Relaxed structures: VInF3

In VInF3, one V atom in 6 was replaced by Ti or Mo. All runs used one cell of 30 atoms, in which the atoms and the lattice relaxed.

VInF3 (Pm-3m), spin-polarized, relaxed in PBEsol:
{"group": "Pm-3m", "cell": {"a": 4.136}, "sites": [["F", "3c", 0, 0.5, 0.5], ["In", "1a", 0, 0, 0], ["V", "1b", 0.5, 0.5, 0.5]]}

VInF3 (started in Pm-3m), spin-polarized, relaxed in r2SCAN0:
{"group": "P4/mmm", "cell": {"a": 4.174, "c": 4.176}, "sites": [["F", "1c", 0.5, 0.5, 0], ["F", "2e", 0, 0.5, 0.5], ["In", "1a", 0, 0, 0], ["V", "1d", 0.5, 0.5, 0.5]]}

Ti substituting for V in VInF3 (Pm-3m), 1 in 6, spin-polarized, relaxed in r2SCAN:
{"group": "I4/mmm", "cell": {"a": 5.902, "c": 25.248}, "sites": [["F", "4e", 0, 0, 0.0833], ["F", "4e", 0, 0, 0.2493], ["F", "4e", 0, 0, 0.4142], ["F", "8h", 0.2495, 0.2495, 0.5], ["F", "16m", 0.2498, 0.2498, 0.167], ["In", "4d", 0, 0.5, 0.25], ["In", "8g", 0, 0.5, 0.0858], ["Ti", "2b", 0, 0, 0.5], ["V", "2a", 0, 0, 0], ["V", "4e", 0, 0, 0.1665], ["V", "4e", 0, 0, 0.3322]]}

Ti substituting for V in VInF3 (Pm-3m), 1 in 6, spin-polarized, relaxed in PBEsol:
{"group": "I4/mmm", "cell": {"a": 5.845, "c": 24.994}, "sites": [["F", "4e", 0, 0, 0.083], ["F", "4e", 0, 0, 0.2495], ["F", "4e", 0, 0, 0.4156], ["F", "8h", 0.2472, 0.2472, 0.5], ["F", "16m", 0.25, 0.25, 0.1667], ["In", "4d", 0, 0.5, 0.25], ["In", "8g", 0, 0.5, 0.0874], ["Ti", "2b", 0, 0, 0.5], ["V", "2a", 0, 0, 0], ["V", "4e", 0, 0, 0.1666], ["V", "4e", 0, 0, 0.3326]]}

Ti substituting for V in VInF3 (Pm-3m), 1 in 6, spin-polarized, relaxed in HSE06:
{"group": "I4/mmm", "cell": {"a": 5.948, "c": 25.459}, "sites": [["F", "4e", 0, 0, 0.0834], ["F", "4e", 0, 0, 0.2493], ["F", "4e", 0, 0, 0.4135], ["F", "8h", 0.2492, 0.2492, 0], ["F", "16m", 0.2497, 0.2497, 0.1672], ["In", "4d", 0, 0.5, 0.25], ["In", "8g", 0, 0.5, 0.085], ["Ti", "2b", 0, 0, 0.5], ["V", "2a", 0, 0, 0], ["V", "4e", 0, 0, 0.1667], ["V", "4e", 0, 0, 0.3321]]}

Ti substituting for V in VInF3 (Pm-3m), 1 in 6, spin-polarized, relaxed in r2SCAN0:
{"group": "I4/mmm", "cell": {"a": 5.904, "c": 25.251}, "sites": [["F", "4e", 0, 0, 0.0834], ["F", "4e", 0, 0, 0.2493], ["F", "4e", 0, 0, 0.4136], ["F", "8h", 0.2489, 0.2489, 0], ["F", "16m", 0.2497, 0.2497, 0.1672], ["In", "4d", 0, 0.5, 0.25], ["In", "8g", 0, 0.5, 0.0849], ["Ti", "2b", 0, 0, 0.5], ["V", "2a", 0, 0, 0], ["V", "4e", 0, 0, 0.1666], ["V", "4e", 0, 0, 0.3321]]}

Mo substituting for V in VInF3 (Pm-3m), 1 in 6, spin-polarized, relaxed in r2SCAN (doubtful: the k-mesh, or the interpolation on it, may be too coarse):
{"group": "I4/mmm", "cell": {"a": 5.942, "c": 25.108}, "sites": [["F", "4e", 0, 0, 0.0832], ["F", "4e", 0, 0, 0.2498], ["F", "4e", 0, 0, 0.4167], ["F", "8h", 0.2486, 0.2486, 0], ["F", "16m", 0.2496, 0.2496, 0.3336], ["In", "4d", 0, 0.5, 0.25], ["In", "8g", 0, 0.5, 0.0879], ["Mo", "2b", 0, 0, 0.5], ["V", "2a", 0, 0, 0], ["V", "4e", 0, 0, 0.1667], ["V", "4e", 0, 0, 0.3325]]}

Mo substituting for V in VInF3 (Pm-3m), 1 in 6, spin-polarized, relaxed in PBEsol (doubtful: the k-mesh, or the interpolation on it, may be too coarse):
{"group": "I4/mmm", "cell": {"a": 5.881, "c": 24.84}, "sites": [["F", "4e", 0, 0, 0.083], ["F", "4e", 0, 0, 0.2499], ["F", "4e", 0, 0, 0.4161], ["F", "8h", 0.2465, 0.2465, 0], ["F", "16m", 0.2496, 0.2496, 0.3332], ["In", "4d", 0, 0.5, 0.25], ["In", "8g", 0, 0.5, 0.0871], ["Mo", "2b", 0, 0, 0.5], ["V", "2a", 0, 0, 0], ["V", "4e", 0, 0, 0.1667], ["V", "4e", 0, 0, 0.3326]]}

Mo substituting for V in VInF3 (Pm-3m), 1 in 6, spin-polarized, relaxed in HSE06:
{"group": "I4/mmm", "cell": {"a": 5.981, "c": 25.397}, "sites": [["F", "4e", 0, 0, 0.0829], ["F", "4e", 0, 0, 0.2498], ["F", "4e", 0, 0, 0.4178], ["F", "8h", 0.2458, 0.2458, 0.5], ["F", "16m", 0.2496, 0.2496, 0.3333], ["In", "4d", 0, 0.5, 0.25], ["In", "8g", 0, 0.5, 0.0899], ["Mo", "2b", 0, 0, 0.5], ["V", "2a", 0, 0, 0], ["V", "4e", 0, 0, 0.1668], ["V", "4e", 0, 0, 0.3322]]}

Mo substituting for V in VInF3 (Pm-3m), 1 in 6, spin-polarized, relaxed in r2SCAN0:
{"group": "I4/mmm", "cell": {"a": 5.934, "c": 25.207}, "sites": [["F", "4e", 0, 0, 0.0831], ["F", "4e", 0, 0, 0.2498], ["F", "4e", 0, 0, 0.4174], ["F", "8h", 0.2466, 0.2466, 0.5], ["F", "16m", 0.2497, 0.2497, 0.3331], ["In", "4d", 0, 0.5, 0.25], ["In", "8g", 0, 0.5, 0.0899], ["Mo", "2b", 0, 0, 0.5], ["V", "2a", 0, 0, 0], ["V", "4e", 0, 0, 0.1669], ["V", "4e", 0, 0, 0.3323]]}
